Relaxed structures: UNiGa5

One point defect at a time was put into UNiGa5: Ga-on-Ni antisite; Ni-on-Ga antisite (12-fold site). The perfect cell has 28 atoms. In each cell the atoms and the lattice relaxed.

UNiGa5 (P4/mmm), spin-polarized, not the ground state, relaxed in PBEsol:
{"group": "P4/mmm", "cell": {"a": 4.179, "c": 6.688}, "sites": [["Ga", "1c", 0.5, 0.5, 0], ["Ga", "4i", 0, 0.5, 0.3047], ["Ni", "1b", 0, 0, 0.5], ["U", "1a", 0, 0, 0]]}

UNiGa5 (P4/mmm), spin-polarized, not the ground state, relaxed in r2SCAN (doubtful):
{"group": "P4/mmm", "cell": {"a": 4.235, "c": 6.788}, "sites": [["Ga", "1c", 0.5, 0.5, 0], ["Ga", "4i", 0, 0.5, 0.3086], ["Ni", "1b", 0, 0, 0.5], ["U", "1a", 0, 0, 0]]}

A neutral Ga-on-Ni antisite in UNiGa5 (P4/mmm), 28-atom cell, spin-polarized, not the ground state, relaxed in PBEsol:
{"group": "I4/mmm", "cell": {"a": 8.443, "c": 13.455}, "sites": [["Ga", "2a", 0, 0, 0], ["Ga", "8f", 0.25, 0.25, 0.25], ["Ga", "16n", 0, 0.2472, 0.4015], ["Ga", "16n", 0, 0.2622, 0.1006], ["Ni", "2b", 0, 0, 0.5], ["Ni", "4c", 0, 0.5, 0], ["U", "4d", 0, 0.5, 0.25], ["U", "4e", 0, 0, 0.2439]]}

A neutral Ni-on-Ga antisite (12-fold site) in UNiGa5 (P4/mmm), 28-atom cell, spin-polarized, not the ground state, relaxed in PBEsol:
{"group": "I4/mmm", "cell": {"a": 8.327, "c": 13.314}, "sites": [["Ga", "2a", 0, 0, 0], ["Ga", "4c", 0, 0.5, 0], ["Ga", "16n", 0, 0.2404, 0.3503], ["Ga", "16n", 0, 0.2524, 0.1533], ["Ni", "2b", 0, 0, 0.5], ["Ni", "8f", 0.25, 0.25, 0.25], ["U", "8h", 0.2497, 0.2497, 0.5]]}

A neutral Ni-on-Ga antisite (12-fold site) in UNiGa5 (P4/mmm), 28-atom cell, spin-polarized, not the ground state, relaxed in r2SCAN (doubtful):
{"group": "I4/mmm", "cell": {"a": 8.437, "c": 13.522}, "sites": [["Ga", "2a", 0, 0, 0], ["Ga", "4c", 0, 0.5, 0], ["Ga", "16n", 0, 0.2382, 0.3488], ["Ga", "16n", 0, 0.2541, 0.1557], ["Ni", "2b", 0, 0, 0.5], ["Ni", "8f", 0.25, 0.25, 0.25], ["U", "8h", 0.2493, 0.2493, 0]]}
